Relaxed structures: In4AlPAs4

Hydrostatic pressure was applied to In4AlPAs4. The atoms and the lattice relaxed at each pressure.

In4AlPAs4 (Imm2), relaxed in r2SCAN+rVV10:
{"group": "Imm2", "cell": {"a": 4.212, "b": 4.212, "c": 29.777}, "sites": [["Al", "2a", 0, 0, 0.8514], ["As", "2b", 0, 0.5, 0.2023], ["As", "2b", 0, 0.5, 0.3956], ["As", "2b", 0, 0.5, 0.598], ["As", "2b", 0, 0.5, 0.8071], ["In", "2a", 0, 0, 0.0459], ["In", "2a", 0, 0, 0.2544], ["In", "2a", 0, 0, 0.4482], ["In", "2a", 0, 0, 0.6501], ["P", "2b", 0, 0.5, 0.997]]}

In4AlPAs4 (Imm2), at 1.5 GPa, relaxed in HSE06:
{"group": "Imm2", "cell": {"a": 4.194, "b": 4.194, "c": 29.7}, "sites": [["Al", "2a", 0, 0, 0.8514], ["As", "2b", 0, 0.5, 0.2023], ["As", "2b", 0, 0.5, 0.3957], ["As", "2b", 0, 0.5, 0.598], ["As", "2b", 0, 0.5, 0.8071], ["In", "2a", 0, 0, 0.0458], ["In", "2a", 0, 0, 0.2544], ["In", "2a", 0, 0, 0.4483], ["In", "2a", 0, 0, 0.6501], ["P", "2b", 0, 0.5, 0.997]]}

In4AlPAs4 (Imm2), at 1.5 GPa, relaxed in PBEsol:
{"group": "Imm2", "cell": {"a": 4.185, "b": 4.185, "c": 29.51}, "sites": [["Al", "2b", 0, 0.5, 0.8514], ["As", "2a", 0, 0, 0.2023], ["As", "2a", 0, 0, 0.3957], ["As", "2a", 0, 0, 0.5979], ["As", "2a", 0, 0, 0.8072], ["In", "2b", 0, 0.5, 0.0457], ["In", "2b", 0, 0.5, 0.2544], ["In", "2b", 0, 0.5, 0.4483], ["In", "2b", 0, 0.5, 0.65], ["P", "2a", 0, 0, 0.997]]}

In4AlPAs4 (Imm2), at 1.5 GPa, relaxed in r2SCAN:
{"group": "Imm2", "cell": {"a": 4.196, "b": 4.196, "c": 29.669}, "sites": [["Al", "2a", 0, 0, 0.8514], ["As", "2b", 0, 0.5, 0.2023], ["As", "2b", 0, 0.5, 0.3955], ["As", "2b", 0, 0.5, 0.598], ["As", "2b", 0, 0.5, 0.8073], ["In", "2a", 0, 0, 0.0458], ["In", "2a", 0, 0, 0.2545], ["In", "2a", 0, 0, 0.4481], ["In", "2a", 0, 0, 0.6501], ["P", "2b", 0, 0.5, 0.997]]}

In4AlPAs4 (Imm2), at 1.5 GPa, relaxed in r2SCAN+rVV10:
{"group": "Imm2", "cell": {"a": 4.181, "b": 4.181, "c": 29.557}, "sites": [["Al", "2b", 0, 0.5, 0.8514], ["As", "2a", 0, 0, 0.2023], ["As", "2a", 0, 0, 0.3955], ["As", "2a", 0, 0, 0.598], ["As", "2a", 0, 0, 0.8072], ["In", "2b", 0, 0.5, 0.0459], ["In", "2b", 0, 0.5, 0.2545], ["In", "2b", 0, 0.5, 0.4482], ["In", "2b", 0, 0.5, 0.6501], ["P", "2a", 0, 0, 0.997]]}

In4AlPAs4 (Imm2), at 3 GPa, relaxed in HSE06:
{"group": "Imm2", "cell": {"a": 4.165, "b": 4.165, "c": 29.493}, "sites": [["Al", "2b", 0, 0.5, 0.8514], ["As", "2a", 0, 0, 0.2023], ["As", "2a", 0, 0, 0.3956], ["As", "2a", 0, 0, 0.598], ["As", "2a", 0, 0, 0.8072], ["In", "2b", 0, 0.5, 0.0458], ["In", "2b", 0, 0.5, 0.2545], ["In", "2b", 0, 0.5, 0.4482], ["In", "2b", 0, 0.5, 0.6501], ["P", "2a", 0, 0, 0.997]]}

In4AlPAs4 (Imm2), at 3 GPa, relaxed in PBEsol:
{"group": "Imm2", "cell": {"a": 4.156, "b": 4.156, "c": 29.293}, "sites": [["Al", "2b", 0, 0.5, 0.8514], ["As", "2a", 0, 0, 0.2023], ["As", "2a", 0, 0, 0.3956], ["As", "2a", 0, 0, 0.5979], ["As", "2a", 0, 0, 0.8073], ["In", "2b", 0, 0.5, 0.0457], ["In", "2b", 0, 0.5, 0.2545], ["In", "2b", 0, 0.5, 0.4483], ["In", "2b", 0, 0.5, 0.6501], ["P", "2a", 0, 0, 0.997]]}

In4AlPAs4 (Imm2), at 3 GPa, relaxed in r2SCAN:
{"group": "Imm2", "cell": {"a": 4.168, "b": 4.168, "c": 29.461}, "sites": [["Al", "2a", 0, 0, 0.8514], ["As", "2b", 0, 0.5, 0.2024], ["As", "2b", 0, 0.5, 0.3954], ["As", "2b", 0, 0.5, 0.598], ["As", "2b", 0, 0.5, 0.8073], ["In", "2a", 0, 0, 0.0458], ["In", "2a", 0, 0, 0.2546], ["In", "2a", 0, 0, 0.4481], ["In", "2a", 0, 0, 0.6501], ["P", "2b", 0, 0.5, 0.9969]]}

In4AlPAs4 (Imm2), at 3 GPa, relaxed in r2SCAN+rVV10:
{"group": "Imm2", "cell": {"a": 4.154, "b": 4.154, "c": 29.355}, "sites": [["Al", "2a", 0, 0, 0.8514], ["As", "2b", 0, 0.5, 0.2024], ["As", "2b", 0, 0.5, 0.3954], ["As", "2b", 0, 0.5, 0.598], ["As", "2b", 0, 0.5, 0.8073], ["In", "2a", 0, 0, 0.0458], ["In", "2a", 0, 0, 0.2545], ["In", "2a", 0, 0, 0.4481], ["In", "2a", 0, 0, 0.6501], ["P", "2b", 0, 0.5, 0.997]]}

In4AlPAs4 (Imm2), at 4.5 GPa, relaxed in HSE06:
{"group": "Imm2", "cell": {"a": 4.14, "b": 4.14, "c": 29.304}, "sites": [["Al", "2a", 0, 0, 0.8514], ["As", "2b", 0, 0.5, 0.2023], ["As", "2b", 0, 0.5, 0.3955], ["As", "2b", 0, 0.5, 0.598], ["As", "2b", 0, 0.5, 0.8072], ["In", "2a", 0, 0, 0.0458], ["In", "2a", 0, 0, 0.2545], ["In", "2a", 0, 0, 0.4482], ["In", "2a", 0, 0, 0.6501], ["P", "2b", 0, 0.5, 0.997]]}

In4AlPAs4 (Imm2), at 4.5 GPa, relaxed in PBEsol:
{"group": "Imm2", "cell": {"a": 4.13, "b": 4.13, "c": 29.094}, "sites": [["Al", "2a", 0, 0, 0.8514], ["As", "2b", 0, 0.5, 0.2023], ["As", "2b", 0, 0.5, 0.3955], ["As", "2b", 0, 0.5, 0.5979], ["As", "2b", 0, 0.5, 0.8073], ["In", "2a", 0, 0, 0.0457], ["In", "2a", 0, 0, 0.2546], ["In", "2a", 0, 0, 0.4482], ["In", "2a", 0, 0, 0.6501], ["P", "2b", 0, 0.5, 0.9969]]}

In4AlPAs4 (Imm2), at 4.5 GPa, relaxed in r2SCAN:
{"group": "Imm2", "cell": {"a": 4.142, "b": 4.142, "c": 29.271}, "sites": [["Al", "2a", 0, 0, 0.8514], ["As", "2b", 0, 0.5, 0.2024], ["As", "2b", 0, 0.5, 0.3953], ["As", "2b", 0, 0.5, 0.598], ["As", "2b", 0, 0.5, 0.8074], ["In", "2a", 0, 0, 0.0458], ["In", "2a", 0, 0, 0.2546], ["In", "2a", 0, 0, 0.4481], ["In", "2a", 0, 0, 0.6502], ["P", "2b", 0, 0.5, 0.9969]]}

In4AlPAs4 (Imm2), at 4.5 GPa, relaxed in r2SCAN+rVV10:
{"group": "Imm2", "cell": {"a": 4.129, "b": 4.129, "c": 29.17}, "sites": [["Al", "2a", 0, 0, 0.8514], ["As", "2b", 0, 0.5, 0.2024], ["As", "2b", 0, 0.5, 0.3953], ["As", "2b", 0, 0.5, 0.598], ["As", "2b", 0, 0.5, 0.8074], ["In", "2a", 0, 0, 0.0458], ["In", "2a", 0, 0, 0.2546], ["In", "2a", 0, 0, 0.4481], ["In", "2a", 0, 0, 0.6502], ["P", "2b", 0, 0.5, 0.9969]]}
